Relaxed structures: In2GaAlN4

A uniaxial stress strained In2GaAlN4 along [100]. Positive strain is tensile. Indices refer to the conventional cell of the ordered crystal (Cm). The atoms and the rest of the lattice relaxed, so that the only stress is the imposed one.

In2GaAlN4 (Cm), -2% uniaxial strain along [100], relaxed in PBE (VASP):
{"group": "Cm", "cell": {"a": 12.113, "b": 3.376, "c": 5.859, "beta": 116.86}, "sites": [["Al", "2a", 0.2478, 0.5, 0.4129], ["Ga", "2a", 0.0065, 0, 0.3434], ["In", "2a", 0.2561, 0, 0.9277], ["In", "2a", 0.4949, 0, 0.8285], ["N", "2a", 0.0602, 0, 0.7087], ["N", "2a", 0.0675, 0.5, 0.2465], ["N", "2a", 0.2954, 0, 0.599], ["N", "2a", 0.3216, 0.5, 0.1833]]}

In2GaAlN4 (Cm), -1% uniaxial strain along [100], relaxed in PBE (VASP):
{"group": "Cm", "cell": {"a": 12.237, "b": 3.368, "c": 5.862, "beta": 117.28}, "sites": [["Al", "2a", 0.2475, 0.5, 0.4123], ["Ga", "2a", 0.0062, 0, 0.3429], ["In", "2a", 0.2558, 0, 0.9268], ["In", "2a", 0.4946, 0, 0.8273], ["N", "2a", 0.0606, 0, 0.7092], ["N", "2a", 0.0677, 0.5, 0.2467], ["N", "2a", 0.2957, 0, 0.6], ["N", "2a", 0.3219, 0.5, 0.1847]]}

In2GaAlN4 (Cm), +1% uniaxial strain along [100], relaxed in PBE (VASP):
{"group": "Cm", "cell": {"a": 12.471, "b": 3.354, "c": 5.868, "beta": 118.0}, "sites": [["Al", "2a", 0.2471, 0.5, 0.083], ["Ga", "2a", 0.0057, 0, 0.6695], ["In", "2a", 0.2551, 0, 0.5851], ["In", "2a", 0.4939, 0, 0.1628], ["N", "2a", 0.0614, 0, 0.4123], ["N", "2a", 0.0681, 0.5, 0.8889], ["N", "2a", 0.2963, 0, 0.9907], ["N", "2a", 0.3225, 0.5, 0.4577]]}

In2GaAlN4 (Cm), +2% uniaxial strain along [100], relaxed in PBE (VASP):
{"group": "Cm", "cell": {"a": 12.466, "b": 3.348, "c": 5.871, "beta": 117.31}, "sites": [["Al", "2a", 0.2469, 0.5, 0.0831], ["Ga", "2a", 0.0055, 0, 0.6696], ["In", "2a", 0.2547, 0, 0.5853], ["In", "2a", 0.4936, 0, 0.1633], ["N", "2a", 0.0617, 0, 0.4123], ["N", "2a", 0.0683, 0.5, 0.8889], ["N", "2a", 0.2965, 0, 0.9904], ["N", "2a", 0.3227, 0.5, 0.4571]]}

In2GaAlN4 (Cm), +2% uniaxial strain along [100], other dimensions held, relaxed in PBE (VASP):
{"group": "Cm", "cell": {"a": 12.552, "b": 3.361, "c": 5.891, "beta": 117.68}, "sites": [["Al", "2a", 0.2471, 0.5, 0.0831], ["Ga", "2a", 0.0056, 0, 0.6693], ["In", "2a", 0.2545, 0, 0.5847], ["In", "2a", 0.4937, 0, 0.1628], ["N", "2a", 0.0615, 0, 0.4123], ["N", "2a", 0.0685, 0.5, 0.8893], ["N", "2a", 0.2967, 0, 0.9907], ["N", "2a", 0.3225, 0.5, 0.4577]]}
